Relaxed structures: YInSnBr6

Films of YInSnBr6 with (11-20) faces were cut to different thicknesses. Each has the bulk's composition, and bare surfaces. The in-plane lattice was held at the bulk's, and all atoms relaxed.

The (11-20) surface of YInSnBr6 (P312), 3.7 Å film, relaxed in PBEsol:
9
Lattice="12.8268 0 0 0 6.8305 0 0 0 15.879" pbc="T T F"
Br 8.271 1.025 6.285
Br 4.849 5.063 6.834
Br 12.539 5.132 6.941
Y 6.447 0 7.939
Sn 10.723 0 7.939
In 2.058 3.415 7.939
Br 12.539 1.698 8.938
Br 4.849 1.768 9.045
Br 8.271 5.806 9.594

The (11-20) surface of YInSnBr6 (P312), 3.7 Å film, relaxed in r2SCAN:
9
Lattice="12.9912 0 0 0 6.9568 0 0 0 15.879" pbc="T T F"
Br 8.165 1.138 6.259
Br 4.826 5.2 6.753
Br 12.768 5.312 6.924
Y 6.469 0 7.939
Sn 11.011 0 7.939
In 2.453 3.478 7.939
Br 12.768 1.644 8.955
Br 4.826 1.757 9.126
Br 8.165 5.819 9.62

The (11-20) surface of YInSnBr6 (P312), 7.4 Å film, relaxed in PBEsol:
18
Lattice="12.8268 0 0 0 6.8305 0 0 0 19.5825" pbc="T T F"
Br 4.675 5.605 6.577
Br 12.763 5.358 6.694
Br 8.53 5.067 7.108
Sn 10.704 0.025 7.639
In 2.233 4.011 7.953
Y 6.452 6.32 8.411
Br 8.165 1.574 8.827
Br 12.587 2.067 9.021
Br 4.439 1.164 9.5
Br 10.852 5.666 10.082
Br 6.173 4.763 10.562
Br 1.752 5.257 10.756
Y 0.038 0.51 11.172
In 8.646 2.819 11.629
Sn 4.29 6.806 11.944
Br 2.117 1.763 12.475
Br 6.349 1.473 12.889
Br 11.089 1.226 13.006

The (11-20) surface of YInSnBr6 (P312), 11.1 Å film, relaxed in PBEsol:
27
Lattice="12.8268 0 0 0 6.8305 0 0 0 23.2861" pbc="T T F"
Br 4.662 5.517 6.612
Br 12.733 5.412 6.809
Br 8.565 5.387 6.985
Sn 10.81 0.192 7.849
In 2.246 3.863 7.753
Y 6.469 6.602 8.263
Br 8.264 1.742 8.931
Br 4.505 1.519 9.172
Br 12.65 1.809 9.575
Br 10.756 5.491 10.168
Br 6.231 5.052 10.451
Br 1.935 5.24 10.548
Sn 4.13 0 11.643
Y 12.747 0 11.643
In 8.703 3.415 11.643
Br 1.935 1.591 12.738
Br 6.231 1.778 12.835
Br 10.756 1.34 13.119
Br 12.65 5.021 13.712
Br 4.505 5.312 14.114
Br 8.264 5.088 14.355
Y 6.469 0.228 15.023
Sn 10.81 6.639 15.437
In 2.246 2.968 15.533
Br 8.565 1.444 16.301
Br 12.733 1.419 16.477
Br 4.662 1.313 16.674

The (11-20) surface of YInSnBr6 (P312), 11.1 Å film, relaxed in r2SCAN:
27
Lattice="12.9912 0 0 0 6.9568 0 0 0 23.2861" pbc="T T F"
Br 4.75 5.623 6.535
Br 12.867 5.523 6.761
Br 8.698 5.495 6.969
In 2.263 3.937 7.664
Sn 10.961 0.195 7.793
Y 6.549 6.719 8.221
Br 8.326 1.756 8.919
Br 4.546 1.505 9.138
Br 12.818 1.848 9.585
Br 10.916 5.638 10.125
Br 6.302 5.15 10.423
Br 1.973 5.378 10.491
Sn 4.181 0 11.643
Y 12.929 0 11.643
In 8.813 3.478 11.643
Br 1.973 1.578 12.795
Br 6.302 1.807 12.863
Br 10.916 1.319 13.161
Br 12.818 5.109 13.701
Br 4.546 5.452 14.148
Br 8.326 5.201 14.367
Y 6.549 0.237 15.066
Sn 10.961 6.762 15.493
In 2.263 3.02 15.623
Br 8.698 1.462 16.317
Br 12.867 1.434 16.525
Br 4.75 1.334 16.751

The (11-20) surface of YInSnBr6 (P312), 14.8 Å film, relaxed in PBEsol:
36
Lattice="12.8268 0 0 0 6.8305 0 0 0 26.9897" pbc="T T F"
Br 4.547 5.985 6.607
Br 12.635 5.152 6.79
Br 8.451 5.385 7.039
Sn 10.824 0.061 7.795
In 2.343 3.992 7.8
Y 6.45 6.773 8.296
Br 8.347 1.853 8.793
Br 0.072 1.677 9.249
Br 4.63 1.713 9.48
Br 10.753 5.517 10.204
Br 6.194 5.15 10.423
Br 2.014 5.26 10.603
Y 12.816 0.122 11.49
In 8.483 3.252 11.576
Sn 4.209 0.085 11.805
Br 1.957 1.653 12.725
Br 10.932 1.688 12.779
Br 6.197 1.619 13.295
Br 12.61 5.212 13.695
Br 4.519 5.143 14.211
Br 8.37 5.178 14.265
Sn 10.623 6.746 15.185
In 2.069 3.578 15.414
Y 6.403 6.709 15.499
Br 8.428 1.571 16.387
Br 12.607 1.68 16.567
Br 4.34 1.313 16.786
Br 11.044 5.118 17.509
Br 6.485 5.154 17.74
Br 1.934 4.978 18.196
Y 0.036 0.058 18.694
In 8.756 2.838 19.19
Sn 4.411 6.769 19.194
Br 2.038 1.445 19.951
Br 6.222 1.678 20.2
Br 10.96 0.845 20.383

The (11-20) surface of YInSnBr6 (P312), 14.8 Å film, relaxed in r2SCAN:
36
Lattice="12.9912 0 0 0 6.9568 0 0 0 26.9897" pbc="T T F"
Br 4.621 6.156 6.527
Br 12.71 5.125 6.73
Br 8.571 5.488 6.96
Sn 10.974 0.011 7.656
In 2.324 4.004 7.727
Y 6.542 6.897 8.227
Br 8.424 1.899 8.675
Br 0.114 1.69 9.144
Br 4.713 1.682 9.534
Br 10.873 5.706 10.126
Br 6.327 5.246 10.362
Br 1.988 5.349 10.511
Y 0.004 0.16 11.423
In 8.568 3.236 11.512
Sn 4.272 0.02 11.81
Br 2.036 1.635 12.692
Br 11.146 1.794 12.704
Br 6.217 1.575 13.323
Br 12.712 5.382 13.667
Br 4.65 5.163 14.286
Br 8.531 5.322 14.298
Sn 10.768 6.936 15.18
In 2.073 3.721 15.477
Y 6.5 6.796 15.566
Br 8.484 1.608 16.478
Br 12.823 1.711 16.628
Br 4.377 1.251 16.863
Br 11.209 5.275 17.455
Br 6.609 5.267 17.846
Br 1.928 5.058 18.315
Y 0.047 0.06 18.763
In 8.819 2.953 19.263
Sn 4.479 6.946 19.333
Br 2.076 1.469 20.03
Br 6.214 1.832 20.26
Br 11.116 0.801 20.462
